Relaxed structures: InGa2Sb3

In InGa2Sb3, every Sb atom was replaced by P or As. Each began in the structure of InGa2Sb3, and the atoms and the lattice relaxed within its symmetry.

InGa2Sb3 (Cmc21), relaxed in r2SCAN:
{"group": "Cmc2_1", "cell": {"a": 4.424, "b": 22.955, "c": 7.291}, "sites": [["Ga", "4a", 0, 0.0566, 0.5013], ["Ga", "4a", 0, 0.2783, 0.9995], ["In", "4a", 0, 0.3884, 0.5014], ["Sb", "4a", 0, 0.0504, 0.8652], ["Sb", "4a", 0, 0.2725, 0.3673], ["Sb", "4a", 0, 0.3886, 0.89]]}

InGa2Sb3 (Cmc21), relaxed in PBEsol:
{"group": "Cmc2_1", "cell": {"a": 4.409, "b": 22.846, "c": 7.26}, "sites": [["Ga", "4a", 0, 0.0566, 0.501], ["Ga", "4a", 0, 0.2782, 0.9998], ["In", "4a", 0, 0.3883, 0.5014], ["Sb", "4a", 0, 0.0506, 0.8652], ["Sb", "4a", 0, 0.2725, 0.3674], ["Sb", "4a", 0, 0.3886, 0.8898]]}

InGa2P3 (Cmc21), relaxed in r2SCAN:
{"group": "Cmc2_1", "cell": {"a": 3.939, "b": 20.562, "c": 6.508}, "sites": [["Ga", "4a", 0, 0.0566, 0.5014], ["Ga", "4a", 0, 0.2784, 0.9995], ["In", "4a", 0, 0.3884, 0.5014], ["P", "4a", 0, 0.0491, 0.863], ["P", "4a", 0, 0.2717, 0.3663], ["P", "4a", 0, 0.3883, 0.8931]]}

InGa2P3 (Cmc21), relaxed in PBEsol:
{"group": "Cmc2_1", "cell": {"a": 3.928, "b": 20.487, "c": 6.483}, "sites": [["Ga", "4a", 0, 0.0567, 0.5011], ["Ga", "4a", 0, 0.2784, 0.9996], ["In", "4a", 0, 0.3883, 0.5013], ["P", "4a", 0, 0.0492, 0.8632], ["P", "4a", 0, 0.2718, 0.3666], ["P", "4a", 0, 0.3882, 0.8929]]}

InGa2As3 (Cmc21), relaxed in r2SCAN:
{"group": "Cmc2_1", "cell": {"a": 4.095, "b": 21.303, "c": 6.754}, "sites": [["As", "4a", 0, 0.0496, 0.8638], ["As", "4a", 0, 0.2719, 0.3667], ["As", "4a", 0, 0.3884, 0.892], ["Ga", "4a", 0, 0.0566, 0.5015], ["Ga", "4a", 0, 0.2784, 0.9996], ["In", "4a", 0, 0.3884, 0.5012]]}

InGa2As3 (Cmc21), relaxed in PBEsol:
{"group": "Cmc2_1", "cell": {"a": 4.09, "b": 21.238, "c": 6.738}, "sites": [["As", "4a", 0, 0.0498, 0.864], ["As", "4a", 0, 0.2718, 0.3669], ["As", "4a", 0, 0.3885, 0.8917], ["Ga", "4a", 0, 0.0566, 0.5012], ["Ga", "4a", 0, 0.2784, 0.9998], ["In", "4a", 0, 0.3883, 0.5011]]}
